Relaxed structures: CdZn2Te3

Biaxial strain was applied to CdZn2Te3 in the (001) plane. Positive strain is tensile. Indices refer to the conventional cell of the ordered crystal (Cc). On the cubic axes of the simpler crystal in which Zn and Cd aren't told apart, (001) is of the type {111}. The atoms and the rest of the lattice relaxed, so that the only stress is the imposed one.

CdZn2Te3 (Cc), relaxed in LDA (SIESTA):
{"group": "Cc", "cell": {"a": 7.56, "b": 13.123, "c": 7.554, "beta": 109.3}, "sites": [["Cd", "4a", 0, 0.0863, 0.0005], ["Te", "4a", 0.3654, 0.4089, 0.1119], ["Te", "4a", 0.3677, 0.2408, 0.6287], ["Te", "4a", 0.3892, 0.0824, 0.1302], ["Zn", "4a", 0.499, 0.0827, 0.4987], ["Zn", "4a", 0.4992, 0.2468, 0.9978]]}

CdZn2Te3 (Cc), -1.5% biaxial strain in the (001) plane, relaxed in r2SCAN (our DFT code):
{"group": "Cc", "cell": {"a": 7.545, "b": 13.1, "c": 7.7, "beta": 108.78}, "sites": [["Cd", "4a", 0.4991, 0.4136, 0.4964], ["Te", "4a", 0.3646, 0.4077, 0.1116], ["Te", "4a", 0.3681, 0.2404, 0.6319], ["Te", "4a", 0.3914, 0.0819, 0.1335], ["Zn", "4a", 0.4982, 0.083, 0.4975], ["Zn", "4a", 0.4991, 0.2458, 0.9969]]}

CdZn2Te3 (Cc), -1.5% biaxial strain in the (001) plane, relaxed in PBEsol (our DFT code):
{"group": "Cc", "cell": {"a": 7.478, "b": 12.98, "c": 7.639, "beta": 108.81}, "sites": [["Cd", "4a", 0.4991, 0.4136, 0.4964], ["Te", "4a", 0.365, 0.4079, 0.1121], ["Te", "4a", 0.3684, 0.2406, 0.632], ["Te", "4a", 0.3911, 0.082, 0.1335], ["Zn", "4a", 0.4979, 0.083, 0.4972], ["Zn", "4a", 0.4991, 0.2459, 0.9967]]}

CdZn2Te3 (Cc), -1.5% biaxial strain in the (001) plane, relaxed in LDA (SIESTA):
{"group": "Cc", "cell": {"a": 7.447, "b": 12.926, "c": 7.622, "beta": 108.8}, "sites": [["Cd", "4a", 0.4988, 0.4132, 0.4956], ["Te", "4a", 0.3658, 0.4092, 0.1131], ["Te", "4a", 0.3692, 0.2408, 0.6322], ["Te", "4a", 0.3898, 0.0827, 0.1335], ["Zn", "4a", 0.4974, 0.0824, 0.4971], ["Zn", "4a", 0.4994, 0.2468, 0.9964]]}

CdZn2Te3 (Cc), -0.75% biaxial strain in the (001) plane, relaxed in r2SCAN (our DFT code):
{"group": "Cc", "cell": {"a": 7.602, "b": 13.2, "c": 7.671, "beta": 109.01}, "sites": [["Cd", "4a", 0.4996, 0.4138, 0.4986], ["Te", "4a", 0.3645, 0.4076, 0.1111], ["Te", "4a", 0.3675, 0.2403, 0.6304], ["Te", "4a", 0.3911, 0.0819, 0.1321], ["Zn", "4a", 0.4989, 0.0831, 0.4982], ["Zn", "4a", 0.4989, 0.2459, 0.9975]]}

CdZn2Te3 (Cc), -0.75% biaxial strain in the (001) plane, relaxed in PBEsol (our DFT code):
{"group": "Cc", "cell": {"a": 7.535, "b": 13.079, "c": 7.609, "beta": 109.04}, "sites": [["Cd", "4a", 0.4996, 0.4138, 0.4985], ["Te", "4a", 0.3647, 0.4079, 0.1115], ["Te", "4a", 0.3677, 0.2405, 0.6304], ["Te", "4a", 0.3908, 0.0819, 0.1321], ["Zn", "4a", 0.4987, 0.083, 0.4981], ["Zn", "4a", 0.499, 0.246, 0.9973]]}

CdZn2Te3 (Cc), -0.75% biaxial strain in the (001) plane, relaxed in LDA (SIESTA):
{"group": "Cc", "cell": {"a": 7.504, "b": 13.024, "c": 7.588, "beta": 109.05}, "sites": [["Cd", "4a", 0.4994, 0.4135, 0.4981], ["Te", "4a", 0.3656, 0.409, 0.1125], ["Te", "4a", 0.3684, 0.2409, 0.6304], ["Te", "4a", 0.3895, 0.0825, 0.1319], ["Zn", "4a", 0.4982, 0.0825, 0.4979], ["Zn", "4a", 0.4993, 0.2468, 0.9971]]}

CdZn2Te3 (Cc), +0.75% biaxial strain in the (001) plane, relaxed in r2SCAN (our DFT code):
{"group": "Cc", "cell": {"a": 7.717, "b": 13.399, "c": 7.617, "beta": 109.46}, "sites": [["Cd", "4a", 0.0005, 0.086, 0.0022], ["Te", "4a", 0.364, 0.4076, 0.1097], ["Te", "4a", 0.3666, 0.2403, 0.6278], ["Te", "4a", 0.3904, 0.0818, 0.1296], ["Zn", "4a", 0.0001, 0.4169, 0.9997], ["Zn", "4a", 0.499, 0.2461, 0.9989]]}

CdZn2Te3 (Cc), +0.75% biaxial strain in the (001) plane, relaxed in PBEsol (our DFT code):
{"group": "Cc", "cell": {"a": 7.649, "b": 13.277, "c": 7.552, "beta": 109.5}, "sites": [["Cd", "4a", 0.0005, 0.0859, 0.0019], ["Te", "4a", 0.3642, 0.4079, 0.1098], ["Te", "4a", 0.3669, 0.2406, 0.6278], ["Te", "4a", 0.3899, 0.0819, 0.1295], ["Zn", "4a", 0.4993, 0.2462, 0.999], ["Zn", "4a", 0.4998, 0.0831, 0.4998]]}

CdZn2Te3 (Cc), +0.75% biaxial strain in the (001) plane, relaxed in LDA (SIESTA):
{"group": "Cc", "cell": {"a": 7.617, "b": 13.221, "c": 7.52, "beta": 109.55}, "sites": [["Cd", "4a", 0.0006, 0.0861, 0.0027], ["Te", "4a", 0.3652, 0.4088, 0.1111], ["Te", "4a", 0.367, 0.2409, 0.627], ["Te", "4a", 0.3888, 0.0823, 0.1288], ["Zn", "4a", 0.4992, 0.2469, 0.9986], ["Zn", "4a", 0.4997, 0.0827, 0.4997]]}

CdZn2Te3 (Cc), +1.5% biaxial strain in the (001) plane, relaxed in r2SCAN (our DFT code):
{"group": "Cc", "cell": {"a": 7.775, "b": 13.499, "c": 7.591, "beta": 109.69}, "sites": [["Cd", "4a", 0.0009, 0.0858, 0.0038], ["Te", "4a", 0.3638, 0.4076, 0.109], ["Te", "4a", 0.3662, 0.2403, 0.6266], ["Te", "4a", 0.39, 0.0818, 0.1284], ["Zn", "4a", 0.0006, 0.4168, 0.0005], ["Zn", "4a", 0.499, 0.2462, 0.9996]]}

CdZn2Te3 (Cc), +1.5% biaxial strain in the (001) plane, relaxed in PBEsol (our DFT code):
{"group": "Cc", "cell": {"a": 7.706, "b": 13.376, "c": 7.525, "beta": 109.73}, "sites": [["Cd", "4a", 0.0009, 0.0858, 0.0034], ["Te", "4a", 0.3639, 0.4079, 0.1089], ["Te", "4a", 0.3665, 0.2407, 0.6266], ["Te", "4a", 0.3895, 0.0819, 0.1284], ["Zn", "4a", 0.0003, 0.4169, 0.0007], ["Zn", "4a", 0.4994, 0.2463, 0.9999]]}

CdZn2Te3 (Cc), +1.5% biaxial strain in the (001) plane, relaxed in LDA (SIESTA):
{"group": "Cc", "cell": {"a": 7.674, "b": 13.32, "c": 7.488, "beta": 109.79}, "sites": [["Cd", "4a", 0.0011, 0.086, 0.0046], ["Te", "4a", 0.365, 0.4088, 0.1103], ["Te", "4a", 0.3665, 0.2409, 0.6255], ["Te", "4a", 0.3883, 0.0822, 0.1273], ["Zn", "4a", 0.0004, 0.4172, 0.0007], ["Zn", "4a", 0.4992, 0.2469, 0.9995]]}

CdZn2Te3 (Cc), +1.5% biaxial strain in the (001) plane, other dimensions held, relaxed in r2SCAN (our DFT code):
{"group": "Cc", "cell": {"a": 7.775, "b": 13.499, "c": 7.657, "beta": 109.5}, "sites": [["Cd", "4a", 0.0005, 0.086, 0.0021], ["Te", "4a", 0.364, 0.4077, 0.1097], ["Te", "4a", 0.3666, 0.2404, 0.6277], ["Te", "4a", 0.3902, 0.0818, 0.1294], ["Zn", "4a", 0.0003, 0.4168, 0.9999], ["Zn", "4a", 0.4989, 0.2462, 0.9991]]}

CdZn2Te3 (Cc), +1.5% biaxial strain in the (001) plane, other dimensions held, relaxed in PBEsol (our DFT code):
{"group": "Cc", "cell": {"a": 7.706, "b": 13.376, "c": 7.593, "beta": 109.54}, "sites": [["Cd", "4a", 0.0005, 0.0859, 0.0018], ["Te", "4a", 0.3642, 0.408, 0.1097], ["Te", "4a", 0.3669, 0.2407, 0.6277], ["Te", "4a", 0.3897, 0.0819, 0.1293], ["Zn", "4a", 0.4992, 0.2463, 0.9993], ["Zn", "4a", 0.4999, 0.0831, 0.5]]}

CdZn2Te3 (Cc), +1.5% biaxial strain in the (001) plane, other dimensions held, relaxed in LDA (SIESTA):
{"group": "Cc", "cell": {"a": 7.674, "b": 13.32, "c": 7.566, "beta": 109.56}, "sites": [["Cd", "4a", 0.0005, 0.086, 0.0025], ["Te", "4a", 0.3652, 0.4089, 0.1111], ["Te", "4a", 0.3672, 0.241, 0.6271], ["Te", "4a", 0.3886, 0.0823, 0.1286], ["Zn", "4a", 0.4993, 0.2469, 0.9989], ["Zn", "4a", 0.4998, 0.0828, 0.4997]]}
